Relaxed structures: NbWSi2C4

In NbWSi2C4, one C atom in 16 (next to 1 Si and 3 W) was replaced by B or N. All runs used one cell of 32 atoms, in which the atoms and the lattice relaxed.

NbWSi2C4 (P3m1), relaxed in r2SCAN+D3(BJ)-ATM:
{"group": "P3m1", "cell": {"a": 3.137, "c": 11.043}, "sites": [["C", "1a", 0, 0, 0.2521], ["C", "1b", "1/3", "2/3", 0.7574], ["C", "1c", "2/3", "1/3", 0.0285], ["C", "1c", "2/3", "1/3", 0.4777], ["Nb", "1c", "2/3", "1/3", 0.674], ["Si", "1a", 0, 0, 0.4261], ["Si", "1c", "2/3", "1/3", 0.1992], ["W", "1b", "1/3", "2/3", 0.9369]]}

NbWSi2C4 (P3m1), relaxed in HSE06:
{"group": "P3m1", "cell": {"a": 3.138, "c": 11.012}, "sites": [["C", "1a", 0, 0, 0.2524], ["C", "1b", "1/3", "2/3", 0.7558], ["C", "1c", "2/3", "1/3", 0.0277], ["C", "1c", "2/3", "1/3", 0.4789], ["Nb", "1c", "2/3", "1/3", 0.675], ["Si", "1a", 0, 0, 0.4267], ["Si", "1c", "2/3", "1/3", 0.1994], ["W", "1b", "1/3", "2/3", 0.9361]]}

NbWSi2C4 (P3m1), relaxed in HSEsol:
{"group": "P3m1", "cell": {"a": 3.123, "c": 10.971}, "sites": [["C", "1a", 0, 0, 0.2442], ["C", "1b", "1/3", "2/3", 0.521], ["C", "1b", "1/3", "2/3", 0.9723], ["C", "1c", "2/3", "1/3", 0.7475], ["Nb", "1b", "1/3", "2/3", 0.3252], ["Si", "1b", "1/3", "2/3", 0.8005], ["Si", "1c", "2/3", "1/3", 0.5732], ["W", "1a", 0, 0, 0.064]]}

B substituting for C (next to 1 Si and 3 W) in NbWSi2C4 (P3m1), 1 in 16, relaxed in r2SCAN:
{"group": "P3m1", "cell": {"a": 6.314, "c": 11.082}, "sites": [["B", "1a", 0, 0, 0.0209], ["C", "1a", 0, 0, 0.4792], ["C", "1b", "1/3", "2/3", 0.7568], ["C", "1c", "2/3", "1/3", 0.2518], ["C", "3d", 0.0044, 0.5022, 0.028], ["C", "3d", 0.1672, 0.3344, 0.2536], ["C", "3d", 0.3342, 0.1671, 0.7561], ["C", "3d", 0.5002, 0.0004, 0.4781], ["Nb", "1a", 0, 0, 0.6758], ["Nb", "3d", 0.5001, 0.0002, 0.6743], ["Si", "1a", 0, 0, 0.2026], ["Si", "1c", "2/3", "1/3", 0.4264], ["Si", "3d", 0.0007, 0.5003, 0.1997], ["Si", "3d", 0.1669, 0.3338, 0.4274], ["W", "1b", "1/3", "2/3", 0.9374], ["W", "3d", 0.3471, 0.1735, 0.9353]]}

B substituting for C (next to 1 Si and 3 W) in NbWSi2C4 (P3m1), 1 in 16, relaxed in PBEsol:
{"group": "P3m1", "cell": {"a": 6.283, "c": 11.069}, "sites": [["B", "1a", 0, 0, 0.0218], ["C", "1a", 0, 0, 0.4796], ["C", "1b", "1/3", "2/3", 0.7562], ["C", "1c", "2/3", "1/3", 0.252], ["C", "3d", 0.0042, 0.5021, 0.0279], ["C", "3d", 0.1673, 0.3346, 0.2539], ["C", "3d", 0.334, 0.167, 0.7558], ["C", "3d", 0.5003, 0.0005, 0.4787], ["Nb", "1a", 0, 0, 0.675], ["Nb", "3d", 0.5002, 0.0005, 0.6736], ["Si", "1a", 0, 0, 0.2038], ["Si", "1c", "2/3", "1/3", 0.4268], ["Si", "3d", 0.0005, 0.5003, 0.1998], ["Si", "3d", 0.1669, 0.3338, 0.428], ["W", "1b", "1/3", "2/3", 0.9362], ["W", "3d", 0.3468, 0.1734, 0.9345]]}

B substituting for C (next to 1 Si and 3 W) in NbWSi2C4 (P3m1), 1 in 16, relaxed in r2SCAN+D3(BJ)-ATM:
{"group": "P3m1", "cell": {"a": 6.297, "c": 11.062}, "sites": [["B", "1a", 0, 0, 0.0212], ["C", "1a", 0, 0, 0.479], ["C", "1b", "1/3", "2/3", 0.7569], ["C", "1c", "2/3", "1/3", 0.2518], ["C", "3d", 0.0044, 0.5022, 0.0283], ["C", "3d", 0.1672, 0.3344, 0.2536], ["C", "3d", 0.3341, 0.167, 0.7562], ["C", "3d", 0.5002, 0.0004, 0.4779], ["Nb", "1a", 0, 0, 0.6753], ["Nb", "3d", 0.5001, 0.0002, 0.6739], ["Si", "1a", 0, 0, 0.2028], ["Si", "1c", "2/3", "1/3", 0.4263], ["Si", "3d", 0.0006, 0.5003, 0.1998], ["Si", "3d", 0.1669, 0.3338, 0.4274], ["W", "1b", "1/3", "2/3", 0.9374], ["W", "3d", 0.3469, 0.1735, 0.9353]]}

B substituting for C (next to 1 Si and 3 W) in NbWSi2C4 (P3m1), 1 in 16, relaxed in HSE06:
{"group": "P3m1", "cell": {"a": 6.299, "c": 11.032}, "sites": [["B", "1a", 0, 0, 0.0204], ["C", "1a", 0, 0, 0.4805], ["C", "1b", "1/3", "2/3", 0.7546], ["C", "1c", "2/3", "1/3", 0.2521], ["C", "3d", 0.0061, 0.503, 0.0275], ["C", "3d", 0.1671, 0.3343, 0.254], ["C", "3d", 0.3347, 0.1674, 0.7548], ["C", "3d", 0.5003, 0.0005, 0.4789], ["Nb", "1a", 0, 0, 0.6772], ["Nb", "3d", 0.5001, 0.0001, 0.6745], ["Si", "1a", 0, 0, 0.2033], ["Si", "1c", "2/3", "1/3", 0.4267], ["Si", "3d", 0.0006, 0.5003, 0.2], ["Si", "3d", 0.1669, 0.3339, 0.428], ["W", "1b", "1/3", "2/3", 0.9358], ["W", "3d", 0.3477, 0.1738, 0.9348]]}

B substituting for C (next to 1 Si and 3 W) in NbWSi2C4 (P3m1), 1 in 16, relaxed in HSEsol:
{"group": "P3m1", "cell": {"a": 6.268, "c": 10.991}, "sites": [["B", "1a", 0, 0, 0.0206], ["C", "1a", 0, 0, 0.4807], ["C", "1b", "1/3", "2/3", 0.7545], ["C", "1c", "2/3", "1/3", 0.2521], ["C", "3d", 0.0057, 0.5029, 0.0275], ["C", "3d", 0.1672, 0.3343, 0.2541], ["C", "3d", 0.3349, 0.1674, 0.7549], ["C", "3d", 0.5003, 0.0006, 0.479], ["Nb", "1a", 0, 0, 0.6771], ["Nb", "3d", 0.5001, 0.0002, 0.6743], ["Si", "1a", 0, 0, 0.2036], ["Si", "1c", "2/3", "1/3", 0.4267], ["Si", "3d", 0.0006, 0.5003, 0.2], ["Si", "3d", 0.1669, 0.3339, 0.4281], ["W", "1b", "1/3", "2/3", 0.9355], ["W", "3d", 0.3474, 0.1737, 0.9346]]}

N substituting for C (next to 1 Si and 3 W) in NbWSi2C4 (P3m1), 1 in 16, relaxed in r2SCAN:
{"group": "P3m1", "cell": {"a": 6.268, "c": 11.073}, "sites": [["C", "1a", 0, 0, 0.4786], ["C", "1b", "1/3", "2/3", 0.7586], ["C", "1c", "2/3", "1/3", 0.2516], ["C", "3d", 0.0037, 0.5019, 0.0295], ["C", "3d", 0.166, 0.332, 0.2517], ["C", "3d", 0.3356, 0.1678, 0.7566], ["C", "3d", 0.5, 0.0001, 0.4773], ["N", "1a", 0, 0, 0.0367], ["Nb", "1a", 0, 0, 0.6756], ["Nb", "3d", 0.0022, 0.5011, 0.6733], ["Si", "1a", 0, 0, 0.1973], ["Si", "1c", "2/3", "1/3", 0.4253], ["Si", "3d", 0.0009, 0.5005, 0.1992], ["Si", "3d", 0.1664, 0.3327, 0.4256], ["W", "1b", "1/3", "2/3", 0.9399], ["W", "3d", 0.3367, 0.1684, 0.9349]]}

N substituting for C (next to 1 Si and 3 W) in NbWSi2C4 (P3m1), 1 in 16, relaxed in PBEsol:
{"group": "P3m1", "cell": {"a": 6.243, "c": 11.05}, "sites": [["C", "1a", 0, 0, 0.4786], ["C", "1b", "1/3", "2/3", 0.7585], ["C", "1c", "2/3", "1/3", 0.2521], ["C", "3d", 0.0014, 0.5007, 0.0293], ["C", "3d", 0.1661, 0.3322, 0.2517], ["C", "3d", 0.3343, 0.1671, 0.7563], ["C", "3d", 0.5, 0, 0.4781], ["N", "1a", 0, 0, 0.0357], ["Nb", "1a", 0, 0, 0.674], ["Nb", "3d", 0.0021, 0.5011, 0.6735], ["Si", "1a", 0, 0, 0.198], ["Si", "1c", "2/3", "1/3", 0.4261], ["Si", "3d", 0.0005, 0.5002, 0.1992], ["Si", "3d", 0.1665, 0.333, 0.4261], ["W", "1b", "1/3", "2/3", 0.9388], ["W", "3d", 0.3335, 0.1668, 0.9345]]}

N substituting for C (next to 1 Si and 3 W) in NbWSi2C4 (P3m1), 1 in 16, relaxed in r2SCAN+D3(BJ)-ATM:
{"group": "P3m1", "cell": {"a": 6.253, "c": 11.053}, "sites": [["C", "1a", 0, 0, 0.4784], ["C", "1b", "1/3", "2/3", 0.7587], ["C", "1c", "2/3", "1/3", 0.2517], ["C", "3d", 0.0035, 0.5018, 0.0297], ["C", "3d", 0.166, 0.332, 0.2518], ["C", "3d", 0.3355, 0.1678, 0.7567], ["C", "3d", 0.5, 0.0001, 0.4771], ["N", "1a", 0, 0, 0.0369], ["Nb", "1a", 0, 0, 0.6752], ["Nb", "3d", 0.0022, 0.5011, 0.673], ["Si", "1a", 0, 0, 0.1975], ["Si", "1c", "2/3", "1/3", 0.4252], ["Si", "3d", 0.0009, 0.5004, 0.1993], ["Si", "3d", 0.1664, 0.3327, 0.4255], ["W", "1b", "1/3", "2/3", 0.9399], ["W", "3d", 0.3365, 0.1682, 0.935]]}

N substituting for C (next to 1 Si and 3 W) in NbWSi2C4 (P3m1), 1 in 16, relaxed in HSE06:
{"group": "P3m1", "cell": {"a": 6.255, "c": 11.026}, "sites": [["C", "1a", 0, 0, 0.4802], ["C", "1b", "1/3", "2/3", 0.7569], ["C", "1c", "2/3", "1/3", 0.2517], ["C", "3d", 0.0057, 0.5029, 0.0293], ["C", "3d", 0.1658, 0.3317, 0.2523], ["C", "3d", 0.3369, 0.1685, 0.755], ["C", "3d", 0.5001, 0.0001, 0.4781], ["N", "1a", 0, 0, 0.0362], ["Nb", "1a", 0, 0, 0.6775], ["Nb", "3d", 0.0024, 0.5012, 0.6734], ["Si", "1a", 0, 0, 0.1968], ["Si", "1c", "2/3", "1/3", 0.4255], ["Si", "3d", 0.0016, 0.5008, 0.1998], ["Si", "3d", 0.1661, 0.3322, 0.4261], ["W", "1b", "1/3", "2/3", 0.9402], ["W", "3d", 0.3391, 0.1695, 0.9338]]}
